Relaxed structures: Ca2SrHf2O7

In Ca2SrHf2O7, every Hf atom was replaced by Ti, Zr or Sn. Each began in the structure of Ca2SrHf2O7, and the atoms and the lattice relaxed within its symmetry.

Ca2SrHf2O7 (I4/mmm), relaxed in r2SCAN (our DFT code):
{"group": "I4/mmm", "cell": {"a": 4.091, "c": 20.169}, "sites": [["Ca", "4e", 0, 0, 0.1874], ["Hf", "4e", 0, 0, 0.396], ["O", "2b", 0, 0, 0.5], ["O", "4e", 0, 0, 0.2952], ["O", "8g", 0, 0.5, 0.1025], ["Sr", "2a", 0, 0, 0]]}

Ca2SrHf2O7 (I4/mmm), relaxed in BEEF-vdW (VASP):
{"group": "I4/mmm", "cell": {"a": 4.122, "c": 20.386}, "sites": [["Ca", "4e", 0, 0, 0.1881], ["Hf", "4e", 0, 0, 0.3964], ["O", "2b", 0, 0, 0.5], ["O", "4e", 0, 0, 0.2958], ["O", "8g", 0, 0.5, 0.1023], ["Sr", "2a", 0, 0, 0]]}

Ca2SrHf2O7 (I4/mmm), relaxed in r2SCAN+D3(BJ) (our DFT code):
{"group": "I4/mmm", "cell": {"a": 4.08, "c": 20.109}, "sites": [["Ca", "4e", 0, 0, 0.1872], ["Hf", "4e", 0, 0, 0.396], ["O", "2b", 0, 0, 0.5], ["O", "4e", 0, 0, 0.295], ["O", "8g", 0, 0.5, 0.1025], ["Sr", "2a", 0, 0, 0]]}

Ca2SrTi2O7 (I4/mmm), unstable to distortion according to a learned potential, relaxed in PBEsol (our DFT code):
{"group": "I4/mmm", "cell": {"a": 3.857, "c": 19.484}, "sites": [["Ca", "4e", 0, 0, 0.1852], ["O", "2b", 0, 0, 0.5], ["O", "4e", 0, 0, 0.2994], ["O", "8g", 0, 0.5, 0.1012], ["Sr", "2a", 0, 0, 0], ["Ti", "4e", 0, 0, 0.3974]]}

Ca2SrTi2O7 (I4/mmm), unstable to distortion according to a learned potential, relaxed in BEEF-vdW (VASP):
{"group": "I4/mmm", "cell": {"a": 3.918, "c": 19.831}, "sites": [["Ca", "4e", 0, 0, 0.1856], ["O", "2b", 0, 0, 0.5], ["O", "4e", 0, 0, 0.2998], ["O", "8g", 0, 0.5, 0.1013], ["Sr", "2a", 0, 0, 0], ["Ti", "4e", 0, 0, 0.3975]]}

Ca2SrTi2O7 (I4/mmm), unstable to distortion according to a learned potential, relaxed in r2SCAN+D3(BJ) (our DFT code):
{"group": "I4/mmm", "cell": {"a": 3.856, "c": 19.532}, "sites": [["Ca", "4e", 0, 0, 0.1854], ["O", "2b", 0, 0, 0.5], ["O", "4e", 0, 0, 0.2996], ["O", "8g", 0, 0.5, 0.1012], ["Sr", "2a", 0, 0, 0], ["Ti", "4e", 0, 0, 0.3975]]}

Ca2SrZr2O7 (I4/mmm), unstable to distortion according to a learned potential, relaxed in PBEsol (our DFT code) (doubtful: two programs disagree under PBEsol):
{"group": "I4/mmm", "cell": {"a": 4.11, "c": 20.092}, "sites": [["Ca", "4e", 0, 0, 0.1868], ["O", "2b", 0, 0, 0.5], ["O", "4e", 0, 0, 0.294], ["O", "8g", 0, 0.5, 0.103], ["Sr", "2a", 0, 0, 0], ["Zr", "4e", 0, 0, 0.3953]]}

Ca2SrZr2O7 (I4/mmm), unstable to distortion according to a learned potential, relaxed in BEEF-vdW (VASP):
{"group": "I4/mmm", "cell": {"a": 4.163, "c": 20.447}, "sites": [["Ca", "4e", 0, 0, 0.1877], ["O", "2b", 0, 0, 0.5], ["O", "4e", 0, 0, 0.2948], ["O", "8g", 0, 0.5, 0.103], ["Sr", "2a", 0, 0, 0], ["Zr", "4e", 0, 0, 0.3956]]}

Ca2SrZr2O7 (I4/mmm), unstable to distortion according to a learned potential, relaxed in r2SCAN+D3(BJ) (our DFT code):
{"group": "I4/mmm", "cell": {"a": 4.112, "c": 20.153}, "sites": [["Ca", "4e", 0, 0, 0.1869], ["O", "2b", 0, 0, 0.5], ["O", "4e", 0, 0, 0.2942], ["O", "8g", 0, 0.5, 0.1029], ["Sr", "2a", 0, 0, 0], ["Zr", "4e", 0, 0, 0.3954]]}

Ca2SrSn2O7 (I4/mmm), unstable to distortion according to a learned potential, relaxed in PBEsol (our DFT code) (doubtful: two programs disagree under PBEsol):
{"group": "I4/mmm", "cell": {"a": 4.043, "c": 19.883}, "sites": [["Ca", "4e", 0, 0, 0.187], ["O", "2b", 0, 0, 0.5], ["O", "4e", 0, 0, 0.2954], ["O", "8g", 0, 0.5, 0.1016], ["Sn", "4e", 0, 0, 0.3968], ["Sr", "2a", 0, 0, 0]]}

Ca2SrSn2O7 (I4/mmm), unstable to distortion according to a learned potential, relaxed in BEEF-vdW (VASP):
{"group": "I4/mmm", "cell": {"a": 4.107, "c": 20.241}, "sites": [["Ca", "4e", 0, 0, 0.1876], ["O", "2b", 0, 0, 0.5], ["O", "4e", 0, 0, 0.2959], ["O", "8g", 0, 0.5, 0.1017], ["Sn", "4e", 0, 0, 0.3969], ["Sr", "2a", 0, 0, 0]]}

Ca2SrSn2O7 (I4/mmm), unstable to distortion according to a learned potential, relaxed in r2SCAN+D3(BJ) (our DFT code):
{"group": "I4/mmm", "cell": {"a": 4.025, "c": 19.915}, "sites": [["Ca", "4e", 0, 0, 0.1872], ["O", "2b", 0, 0, 0.5], ["O", "4e", 0, 0, 0.2961], ["O", "8g", 0, 0.5, 0.1013], ["Sn", "4e", 0, 0, 0.3971], ["Sr", "2a", 0, 0, 0]]}

Ca2SrTi2O7 (I4/mmm), held on the lattice of Ca2SrHf2O7, relaxed in r2SCAN (our DFT code):
{"group": "I4/mmm", "cell": {"a": 4.091, "c": 20.169}, "sites": [["Ca", "4e", 0, 0, 0.1828], ["O", "2b", 0, 0, 0.5], ["O", "4e", 0, 0, 0.3026], ["O", "8g", 0, 0.5, 0.102], ["Sr", "2a", 0, 0, 0], ["Ti", "4e", 0, 0, 0.3972]]}

Ca2SrTi2O7 (I4/mmm), held on the lattice of Ca2SrHf2O7, relaxed in PBEsol (our DFT code):
{"group": "I4/mmm", "cell": {"a": 4.082, "c": 20.06}, "sites": [["Ca", "4e", 0, 0, 0.1828], ["O", "2b", 0, 0, 0.5], ["O", "4e", 0, 0, 0.3021], ["O", "8g", 0, 0.5, 0.102], ["Sr", "2a", 0, 0, 0], ["Ti", "4e", 0, 0, 0.3971]]}

Ca2SrTi2O7 (I4/mmm), held on the lattice of Ca2SrHf2O7, relaxed in BEEF-vdW (VASP):
{"group": "I4/mmm", "cell": {"a": 4.122, "c": 20.385}, "sites": [["Ca", "4e", 0, 0, 0.1834], ["O", "2b", 0, 0, 0.5], ["O", "4e", 0, 0, 0.3022], ["O", "8g", 0, 0.5, 0.1022], ["Sr", "2a", 0, 0, 0], ["Ti", "4e", 0, 0, 0.397]]}

Ca2SrTi2O7 (I4/mmm), held on the lattice of Ca2SrHf2O7, relaxed in r2SCAN+D3(BJ) (our DFT code):
{"group": "I4/mmm", "cell": {"a": 4.08, "c": 20.109}, "sites": [["Ca", "4e", 0, 0, 0.183], ["O", "2b", 0, 0, 0.5], ["O", "4e", 0, 0, 0.3023], ["O", "8g", 0, 0.5, 0.1019], ["Sr", "2a", 0, 0, 0], ["Ti", "4e", 0, 0, 0.3972]]}
